Relaxed structures: NbO2

Sheets with different numbers of (0001) layers were taken from layered NbO2, stacked as in the bulk. Each sheet stands free in vacuum, and its atoms and in-plane lattice relaxed.

NbO2 (P63/mmc), relaxed in PBE+D3(BJ) (VASP):
{"group": "P6_3/mmc", "cell": {"a": 2.966, "c": 9.482}, "sites": [["Nb", "2d", "1/3", "2/3", 0.75], ["O", "4f", "1/3", "2/3", 0.1263]]}

A sheet of NbO2 (P63/mmc), 1 layer, relaxed in PBE+D3(BJ) (VASP):
3
Lattice="2.9646 0 0 -1.4823 2.5674 0 0 0 15.3461" pbc="T T F"
O 0 1.712 6.495
Nb 1.482 0.856 7.673
O 0 1.712 8.851

A sheet of NbO2 (P63/mmc), 2 layers, relaxed in PBE+D3(BJ) (VASP):
6
Lattice="2.965 0 0 -1.4825 2.5678 0 0 0 20.0871" pbc="T T F"
O 0 1.712 6.467
Nb 1.483 0.856 7.647
O 0 1.712 8.82
O 1.483 0.856 11.268
Nb 0 1.712 12.44
O 1.483 0.856 13.62

A sheet of NbO2 (P63/mmc), 3 layers, relaxed in PBE+D3(BJ) (VASP):
9
Lattice="2.965 0 0 -1.4825 2.5678 0 0 0 24.8281" pbc="T T F"
O 0 1.712 6.453
Nb 1.483 0.856 7.633
O 0 1.712 8.805
O 1.483 0.856 11.239
Nb 0 1.712 12.414
O 1.483 0.856 13.589
O 0 1.712 16.023
Nb 1.483 0.856 17.195
O 0 1.712 18.375

A sheet of NbO2 (P63/mmc), 4 layers, relaxed in PBE+D3(BJ) (VASP):
12
Lattice="2.9648 0 0 -1.4824 2.5676 0 0 0 29.5691" pbc="T T F"
O 0 1.712 6.437
Nb 1.482 0.856 7.618
O 0 1.712 8.79
O 1.482 0.856 11.223
Nb 0 1.712 12.398
O 1.482 0.856 13.572
O 0 1.712 15.997
Nb 1.482 0.856 17.171
O 0 1.712 18.346
O 1.482 0.856 20.779
Nb 0 1.712 21.951
O 1.482 0.856 23.132
